Ca3AsPO8 (R3m)

Ca3AsPO8 was built from Ca3P2O8 (R-3m) by replacing 50% of the P by As in an ordered pattern.

Method
We optimised the atoms and lattice with plane-wave r2SCAN in VASP, keeping the symmetry. We then ran the hybrid HSE06@PBE (GPAW) on the result. For comparison we relaxed it with PBEsol (Quantum ESPRESSO).

Computing times, on virtual CPUs of a shared server
Method | k-points | One run
r2SCAN (VASP) | 5×5×5 | not given
r2SCAN (GPAW) | 5×5×5 | 31 min on 8 CPUs
PBEsol (Quantum ESPRESSO) | 5×5×5 | not given
revTPSS (VASP) | 5×5×5 | not given
HSE06@PBE (GPAW) | 3×3×3 | 5.4 min on 4 CPUs
One run is the wall time to compute the 13-atom cell from scratch, at fixed geometry with those k-points, plus any analysis of its bands, orbitals and charges, which differs between methods.

A machine-learned potential finds that this structure, once disturbed, distorts and gains at least 7 meV per atom. The formation energy's elemental references include orthorhombic P.

Structure
data_Ca3AsPO8
_symmetry_space_group_name_H-M 'R3m'
_symmetry_Int_Tables_number 160
_cell_length_a 5.375
_cell_length_b 5.375
_cell_length_c 18.79
_cell_angle_alpha 90
_cell_angle_beta 90
_cell_angle_gamma 120
loop_
_atom_site_label
_atom_site_fract_x
_atom_site_fract_y
_atom_site_fract_z
O1 0.1764 0.3529 0.0989
O2 0.505 0.01 0.2321
O3 0 0 0.6832
O4 0 0 0.3229
As1 0 0 0.5945
P1 0 0 0.4044
Ca1 0 0 0.002
Ca2 0 0 0.799
Ca3 0 0 0.2011

As has 4 O at 1.67 to 1.69 Å; P has 4 O at 1.53 to 1.55 Å.

Properties
Method | Band gap (eV) | Formation energy (eV/atom) | Volume per atom (Å³) | Harmonic-mean electron mass (m_e)
r2SCAN | 5.35 | −2.824 | 12.06 | 0.522
HSE06@PBE | 6.55 | n/a | n/a | n/a
PBEsol | 4.36 | −2.612 | 11.99 | 0.506

In r2SCAN the gap is direct; the valence edge is mainly O p; the conduction edge is mainly O p, O s and As s.

Stability
At 0 K, PBEsol finds it unstable, with imaginary vibration at the zone centre (down to 141i cm⁻¹).